Relaxed structures: RbSbS2

In RbSbS2, one S atom in 16 (site 1 of 4) was replaced by Cl, Te or Bi. All runs used one cell of 32 atoms, in which the atoms and the lattice relaxed.

RbSbS2 (P-1), relaxed in r2SCAN+D3(BJ)-ATM:
{"group": "P-1", "cell": {"a": 6.479, "b": 6.49, "c": 12.113, "alpha": 101.06, "beta": 99.38, "gamma": 104.03}, "sites": [["Rb", "2i", 0.1695, 0.4355, 0.3466], ["Rb", "2i", 0.2117, 0.8912, 0.0786], ["S", "2i", 0.263, 0.0251, 0.818], ["S", "2i", 0.2936, 0.3746, 0.6241], ["S", "2i", 0.3053, 0.4233, 0.0922], ["S", "2i", 0.3288, 0.9831, 0.3671], ["Sb", "2i", 0.2863, 0.9885, 0.5874], ["Sb", "2i", 0.3075, 0.4162, 0.8461]]}

Cl substituting for S (site 1 of 4) in RbSbS2 (P-1), 1 in 16, spin-polarized, relaxed in HSE06:
32
Lattice="-5.0453 -6.6439 -0.152 8.0827 -6.4574 0.067 -3.299 3.6393 11.7731" pbc="T T T"
Rb -3.676 -7.439 0.798
S 4.231 -10.501 1.104
Rb 2.925 -7.441 1.061
S 2.556 -3.915 1.16
Sb -0.306 -9.84 1.564
Sb -1.703 -3.215 1.691
S -0.576 -7.441 2.019
S 6.059 -7.293 2.112
Rb -5.185 -4.629 4.014
Rb 1.415 -4.638 4.169
S -2.037 -3.533 4.319
S 3.087 -7.651 4.389
S 4.521 -3.482 4.427
S 1.646 -1.068 4.424
Sb -0.952 -7.787 4.597
Sb -2.629 -1.208 4.734
Sb 1.022 -1.574 6.809
Sb 2.439 -8.255 7.051
S -1.74 -8.227 7.317
S -4.699 -5.919 7.284
S -3.26 -1.718 7.339
S 1.812 -5.932 7.414
Rb -1.558 -4.759 7.625
Rb 4.871 -4.67 7.696
S -6.215 -2.182 9.578
Cl 0.138 -2.933 9.726
Sb -0.174 0.569 9.906
Sb 1.416 -6.261 9.992
S -3.094 -5.465 10.639
S -4.529 1.039 10.632
Rb -3.052 -1.981 10.667
Rb 3.06 -2.044 10.751

Cl substituting for S (site 1 of 4) in RbSbS2 (P-1), 1 in 16, spin-polarized, relaxed in PBEsol:
32
Lattice="-4.8317 -6.4226 -0.0319 7.8625 -6.3356 -0.0107 -3.3885 3.4844 11.5847" pbc="T T T"
Rb -3.467 -7.207 0.889
S 4.086 -10.242 1.032
Rb 2.898 -7.217 0.986
S 2.522 -3.833 1.051
Sb -0.122 -9.509 1.656
Sb -1.59 -3.1 1.681
S -0.445 -7.116 2.093
S 5.948 -7.05 2.076
Rb -5.026 -4.574 4.017
Rb 1.333 -4.587 4.015
S 2.95 -7.53 4.262
S -1.936 -3.506 4.322
S 4.394 -3.486 4.349
S 1.479 -1.128 4.275
Sb -0.924 -7.572 4.731
Sb -2.541 -1.181 4.771
Sb 0.764 -1.663 6.662
Sb 2.237 -8.132 6.856
S -4.744 -5.781 7.249
S 1.596 -5.8 7.221
S -1.749 -8.072 7.303
S -3.241 -1.706 7.331
Rb -1.663 -4.692 7.504
Rb 4.63 -4.63 7.548
Cl 0.082 -2.839 9.471
S -6.251 -2.211 9.485
Sb 1.171 -6.147 9.806
Sb -0.369 0.47 9.805
S -3.009 -5.333 10.537
S -4.518 1.008 10.527
Rb -3.161 -1.997 10.576
Rb 2.944 -2.019 10.584

Cl substituting for S (site 1 of 4) in RbSbS2 (P-1), 1 in 16, spin-polarized, relaxed in r2SCAN:
32
Lattice="-4.9229 -6.5025 -0.0385 8.042 -6.4379 0.0135 -3.4393 3.529 11.7277" pbc="T T T"
Rb -3.577 -7.353 0.861
Rb 2.935 -7.38 1.008
S 4.224 -10.429 1.093
S 2.584 -3.923 1.131
Sb -0.177 -9.662 1.695
Sb -1.661 -3.16 1.735
S -0.503 -7.256 2.122
S 6.046 -7.208 2.119
Rb 1.352 -4.661 4.104
Rb -5.164 -4.624 4.052
S 3.048 -7.633 4.35
S -2.017 -3.523 4.371
S 4.459 -3.495 4.414
S 1.524 -1.142 4.357
Sb -0.956 -7.66 4.729
Sb -2.627 -1.193 4.798
Sb 0.87 -1.673 6.752
Sb 2.375 -8.256 6.995
S -4.734 -5.855 7.32
S -1.759 -8.176 7.391
S 1.718 -5.926 7.353
S -3.285 -1.726 7.401
Rb -1.602 -4.737 7.619
Rb 4.782 -4.687 7.664
S -6.289 -2.217 9.598
Cl 0.105 -2.907 9.661
Sb -0.29 0.523 9.843
Sb 1.289 -6.264 9.932
S -4.613 1.024 10.646
S -3.064 -5.382 10.665
Rb -3.127 -1.979 10.718
Rb 3.009 -2.041 10.747

Cl substituting for S (site 1 of 4) in RbSbS2 (P-1), 1 in 16, spin-polarized, relaxed in r2SCAN+D3(BJ)-ATM:
32
Lattice="-4.8575 -6.415 -0.0149 7.9492 -6.3619 -0.0002 -3.4338 3.4697 11.6401" pbc="T T T"
Rb -3.526 -7.26 0.874
Rb 2.905 -7.278 0.989
S 4.165 -10.306 1.083
S 2.566 -3.884 1.109
Sb -0.133 -9.531 1.704
Sb -1.622 -3.128 1.73
S -0.475 -7.13 2.121
S 5.991 -7.102 2.105
Rb -5.117 -4.581 4.035
Rb 1.322 -4.613 4.059
S 2.998 -7.546 4.306
S 1.471 -1.139 4.305
S -1.984 -3.504 4.357
S 4.411 -3.466 4.384
Sb -0.955 -7.549 4.735
Sb -2.591 -1.175 4.785
Sb 0.803 -1.677 6.695
Sb 2.318 -8.187 6.931
S 1.656 -5.858 7.28
S -4.726 -5.771 7.273
S -1.759 -8.09 7.359
S -3.256 -1.719 7.374
Rb -1.608 -4.693 7.563
Rb 4.704 -4.645 7.594
S -6.265 -2.221 9.541
Cl 0.104 -2.871 9.576
Sb -0.34 0.513 9.776
Sb 1.22 -6.191 9.85
S -3.033 -5.328 10.591
S -4.584 1.007 10.572
Rb -3.124 -1.974 10.664
Rb 2.989 -2.021 10.679

Te substituting for S (site 1 of 4) in RbSbS2 (P-1), 1 in 16, relaxed in HSE06:
32
Lattice="-5.1147 -6.4679 -0.0599 8.3355 -6.3903 0.0685 -3.4963 3.4895 11.8181" pbc="T T T"
Rb -3.605 -7.342 0.924
S 2.775 -3.906 1.103
S 4.487 -10.323 1.155
Rb 3.03 -7.356 1.223
Sb -0.188 -9.617 1.737
Sb -1.758 -3.063 1.866
S -0.475 -7.232 2.081
S 6.182 -7.09 2.256
Rb -5.312 -4.658 4.057
Rb 1.434 -4.601 4.108
S 1.677 -1.102 4.333
S 4.588 -3.49 4.374
S -2.183 -3.438 4.411
S 3.119 -7.593 4.485
Sb -1.074 -7.628 4.749
Sb -2.859 -1.139 4.875
Sb 0.953 -1.813 6.828
Sb 2.427 -8.143 7.106
S -1.815 -8.212 7.307
S -4.897 -6.022 7.34
S -3.525 -1.769 7.428
S 1.864 -5.807 7.501
Rb -1.814 -4.801 7.597
Rb 5.013 -4.713 7.774
Te 0.234 -2.56 9.746
S -6.483 -2.123 9.662
Sb -0.135 0.18 9.989
Sb 1.556 -6.11 10.092
S -3.135 -5.465 10.643
S -4.626 1.025 10.731
Rb -1.576 -8.396 10.835
Rb -3.403 -2.061 10.85

Te substituting for S (site 1 of 4) in RbSbS2 (P-1), 1 in 16, relaxed in PBEsol:
32
Lattice="-4.9361 -6.3404 0.0315 8.0483 -6.2681 -0.0007 -3.5154 3.3665 11.6319" pbc="T T T"
Rb -3.446 -7.166 0.967
S 2.615 -3.861 1.005
S 4.356 -10.113 1.107
Rb 2.924 -7.209 1.178
Sb -0.12 -9.479 1.708
Sb -1.585 -2.906 1.844
S -0.396 -7.091 2.116
S 6.008 -6.812 2.185
Rb 1.315 -4.541 4.003
Rb -5.106 -4.579 4.082
S 1.612 -1.12 4.21
S 2.888 -7.468 4.347
S 4.467 -3.59 4.271
S -2.034 -3.328 4.419
Sb -0.958 -7.586 4.793
Sb -2.8 -1.05 4.896
Sb 0.812 -1.911 6.65
Sb 2.128 -7.956 6.917
S -0.015 0.337 7.197
S -1.781 -8.11 7.319
S 1.61 -5.605 7.36
Rb -1.933 -4.789 7.448
S -3.526 -1.757 7.386
Rb 4.759 -4.652 7.638
Te 0.072 -2.678 9.55
S -6.456 -2.146 9.557
Sb -0.361 0.065 9.823
Sb 1.303 -6.001 9.971
S -3.165 -5.396 10.536
Rb -1.65 -8.277 10.733
Rb -3.447 -2.085 10.734
S -4.543 0.989 10.653

Te substituting for S (site 1 of 4) in RbSbS2 (P-1), 1 in 16, relaxed in r2SCAN:
32
Lattice="-5.0292 -6.406 0.0028 8.2202 -6.3484 0.0279 -3.5396 3.422 11.7955" pbc="T T T"
Rb -3.569 -7.294 0.944
S 4.423 -10.272 1.14
S 2.721 -3.905 1.096
Rb 2.961 -7.326 1.185
Sb -0.15 -9.543 1.797
Sb -1.694 -3.035 1.868
S -0.452 -7.146 2.133
S 6.115 -7.011 2.222
Rb -5.265 -4.633 4.095
Rb 1.354 -4.594 4.096
S 1.592 -1.118 4.29
S 3.049 -7.548 4.442
S 4.524 -3.506 4.373
S -2.125 -3.439 4.431
Sb -1.076 -7.571 4.815
Sb -2.808 -1.133 4.909
Sb 0.836 -1.839 6.804
Sb 2.336 -8.125 7.044
S -1.838 -8.182 7.368
S -4.924 -5.962 7.358
S 1.75 -5.783 7.454
S -3.498 -1.779 7.459
Rb -1.829 -4.801 7.584
Rb 4.91 -4.693 7.74
Te 0.143 -2.574 9.72
S -6.479 -2.184 9.663
Sb -0.232 0.182 9.961
Sb 1.419 -6.12 10.051
S -3.129 -5.408 10.662
S -4.645 1.007 10.73
Rb -1.603 -8.34 10.894
Rb -3.422 -2.05 10.897

Te substituting for S (site 1 of 4) in RbSbS2 (P-1), 1 in 16, relaxed in r2SCAN+D3(BJ)-ATM:
32
Lattice="-4.9658 -6.3352 0.0228 8.102 -6.2666 0.0069 -3.5245 3.3703 11.714" pbc="T T T"
Rb -3.539 -7.213 0.938
S 4.349 -10.16 1.119
S 2.676 -3.867 1.082
Rb 2.901 -7.243 1.158
Sb -0.133 -9.436 1.804
Sb -1.645 -3.007 1.847
S -0.448 -7.042 2.136
S 6.039 -6.905 2.186
Rb -5.208 -4.583 4.082
Rb 1.307 -4.539 4.061
S 1.538 -1.106 4.241
S 4.469 -3.48 4.348
S 2.987 -7.453 4.389
S -2.078 -3.421 4.408
Sb -1.074 -7.475 4.811
Sb -2.755 -1.116 4.888
Sb 0.771 -1.829 6.747
Sb 2.267 -8.05 6.965
S -1.845 -8.102 7.344
S -4.915 -5.876 7.312
S 1.673 -5.711 7.377
S -3.456 -1.773 7.427
Rb -1.827 -4.76 7.529
Rb 4.824 -4.639 7.674
Te 0.094 -2.557 9.648
S -6.437 -2.203 9.6
Sb -0.282 0.195 9.893
Sb 1.328 -6.06 9.964
S -3.108 -5.338 10.599
S -4.619 0.991 10.661
Rb -1.621 -8.251 10.841
Rb -3.409 -2.031 10.846

Bi substituting for S (site 1 of 4) in RbSbS2 (P-1), 1 in 16, spin-polarized, relaxed in HSE06:
32
Lattice="-5.1305 -6.4352 -0.0396 8.3578 -6.3558 0.0554 -3.5393 3.4548 11.9328" pbc="T T T"
Rb -3.505 -7.353 0.884
S 2.92 -3.918 1.107
S 4.461 -10.295 1.152
Rb 2.992 -7.357 1.306
Sb -0.135 -9.529 1.923
Sb -1.803 -3.091 1.865
S -0.422 -7.143 2.126
S 6.143 -7.089 2.299
Rb -5.324 -4.678 4.083
Rb 1.401 -4.596 4.147
S 1.496 -1.17 4.165
S -2.189 -3.52 4.405
S 4.53 -3.424 4.446
S 3.213 -7.569 4.592
Sb -1.383 -7.56 4.818
Sb -2.761 -1.202 4.904
Sb 0.555 -1.713 6.955
Sb 2.573 -8.195 7.155
S 2.949 -1.832 7.335
S 1.897 -5.876 7.548
S -5.036 -5.814 7.475
S -3.411 -1.774 7.535
Rb -1.881 -4.896 7.604
Rb 5.003 -4.651 7.856
Bi 0.338 -2.524 9.812
S -6.476 -2.186 9.757
Sb 1.532 -6.143 10.093
Sb -0.039 0.35 10.149
S -2.972 -5.391 10.705
S -4.731 1.06 10.817
Rb -3.463 -2.015 11.021
Rb -1.464 -8.285 11.141

Bi substituting for S (site 1 of 4) in RbSbS2 (P-1), 1 in 16, spin-polarized, relaxed in PBEsol:
32
Lattice="-4.978 -6.3479 -0.0316 8.0212 -6.1999 0.0956 -3.3604 3.3369 11.6808" pbc="T T T"
Rb -3.41 -7.239 0.858
S 4.3 -10.116 1.15
S 2.802 -3.87 1.107
Rb 2.96 -7.176 1.25
Sb -0.049 -9.365 1.83
Sb -1.579 -3.056 1.77
S -0.39 -6.973 2.163
S 6.043 -6.888 2.26
Rb -5.14 -4.584 4.02
S 1.42 -1.147 4.064
Rb 1.389 -4.514 4.165
S -2.012 -3.548 4.328
S 4.469 -3.402 4.407
S 3.039 -7.432 4.466
Sb -1.289 -7.453 4.763
Sb -2.601 -1.222 4.842
Sb 0.302 -1.53 6.667
Sb 2.347 -8.079 7.031
S 2.648 -1.867 7.279
S 1.669 -5.749 7.429
S -4.965 -5.554 7.372
S -3.281 -1.794 7.406
Rb -1.817 -4.885 7.495
Rb 4.721 -4.556 7.699
Bi 0.434 -2.62 9.461
S -6.298 -2.269 9.565
Sb 1.378 -6.052 10.031
Sb -0.075 0.207 10.024
S -2.867 -5.319 10.648
S -4.472 0.963 10.624
Rb -3.291 -2.054 10.761
Rb -1.465 -8.229 10.984

Bi substituting for S (site 1 of 4) in RbSbS2 (P-1), 1 in 16, spin-polarized, relaxed in r2SCAN:
32
Lattice="-5.0416 -6.3864 0.0173 8.2285 -6.3201 0.001 -3.5832 3.4073 11.8961" pbc="T T T"
Rb -3.519 -7.314 0.917
S 4.406 -10.251 1.112
S 2.805 -3.918 1.104
Rb 2.92 -7.332 1.255
Sb -0.133 -9.498 1.929
Sb -1.729 -3.054 1.883
S -0.425 -7.097 2.16
S 6.075 -7.005 2.238
Rb -5.295 -4.646 4.11
Rb 1.339 -4.572 4.141
S 1.475 -1.145 4.165
S -2.153 -3.501 4.423
S 4.492 -3.454 4.427
S 3.092 -7.528 4.517
Sb -1.297 -7.514 4.849
Sb -2.755 -1.178 4.937
Sb 0.546 -1.769 6.914
Sb 2.421 -8.166 7.09
S -2.109 -8.23 7.373
S -5.024 -5.801 7.448
S 1.747 -5.835 7.479
S -3.422 -1.784 7.55
Rb -1.873 -4.878 7.578
Rb 4.871 -4.644 7.779
S -6.475 -2.215 9.749
Bi 0.182 -2.543 9.787
Sb 1.386 -6.125 10.052
Sb -0.173 0.358 10.052
S -3.012 -5.34 10.695
S -4.73 1.054 10.798
Rb -1.538 -8.255 11.079
Rb -3.479 -1.994 11.059

Bi substituting for S (site 1 of 4) in RbSbS2 (P-1), 1 in 16, spin-polarized, relaxed in r2SCAN+D3(BJ)-ATM:
32
Lattice="-4.9754 -6.3261 0.0279 8.1 -6.2442 -0.0171 -3.5527 3.368 11.798" pbc="T T T"
Rb -3.503 -7.233 0.913
S 4.333 -10.142 1.085
S 2.733 -3.877 1.091
Rb 2.867 -7.246 1.227
Sb -0.126 -9.408 1.894
Sb -1.668 -3.02 1.855
S -0.423 -7.008 2.148
S 6.005 -6.898 2.194
Rb -5.235 -4.588 4.085
Rb 1.3 -4.516 4.108
S 1.453 -1.113 4.135
S -2.104 -3.48 4.391
S 4.451 -3.433 4.385
S 3.023 -7.435 4.456
Sb -1.249 -7.431 4.819
Sb -2.7 -1.16 4.913
Sb 0.527 -1.765 6.838
Sb 2.337 -8.09 7.008
S -2.072 -8.153 7.344
S 1.663 -5.762 7.397
S -4.99 -5.738 7.373
Rb -1.857 -4.837 7.513
S -3.38 -1.778 7.506
Rb 4.777 -4.597 7.699
Bi 0.124 -2.538 9.702
S -6.428 -2.226 9.674
Sb 1.292 -6.063 9.967
Sb -0.244 0.356 9.954
S -3.02 -5.279 10.621
S -4.692 1.043 10.714
Rb -1.568 -8.177 10.975
Rb -3.453 -1.973 10.984
